BaAl2 (P4/nmm)

BaAl2 was modelled from BaIn2 (P21/m; itself made from CaSb2 by substitution) by replacing In by Al.

The DFT code relaxed the cell in PBEsol, with the DFT code's soft PAW datasets, plane waves to 420 eV, Gaussian smearing of 0.1 eV. A copy was also relaxed with the machine-learned potential PET-OMAD-S and r2SCAN.

Computing times, on virtual CPUs of a shared Intel Xeon (Granite Rapids) server
Method | k-points | One run
PBEsol | 7×7×5 | 12 s on 1 CPU
r2SCAN | 7×7×5 | 31 s on 1 CPU
PET-OMAD-S | n/a | under 1 s on 1 CPU
One run is the wall time to compute the 6-atom cell from scratch, at fixed geometry with those k-points, plus any analysis of its bands, orbitals and charges, which differs between methods.

The density of states is a broadened average over interpolated bands, and can be 20% or more from the value at the Fermi level itself. PBEsol: This metal's shear constants change too much with the k-mesh or smearing to give.

Property | PBEsol | PET-OMAD-S | r2SCAN
Formation energy (eV/atom) | −0.259 | −0.238 | −0.295
Volume per atom (Å³) | 28.23 | 28.02 | 29.47
Bulk modulus (GPa) | 29 | 33 | 26
Density of states at E_F (states/eV per atom) | 0.29 | n/a | 0.25
Highest phonon at Γ (cm⁻¹) | 287 | 280 | 292

It has no band gap in PBEsol, and the states at the Fermi level are mainly Ba d and Al p.

A sample of this composition has been made, with a cell that fits Fd-3m (Czech et al. (n.d.)).

At 0 K, PBEsol finds no imaginary vibration at the zone centre.

Tetragonal, P4/nmm (No. 129, origin choice 1), with a = 4.616 Å, c = 7.951 Å
Al 2a (0, 0, 0), 2c (0, 1/2, 0.189)
Ba 2c (1/2, 0, 0.317)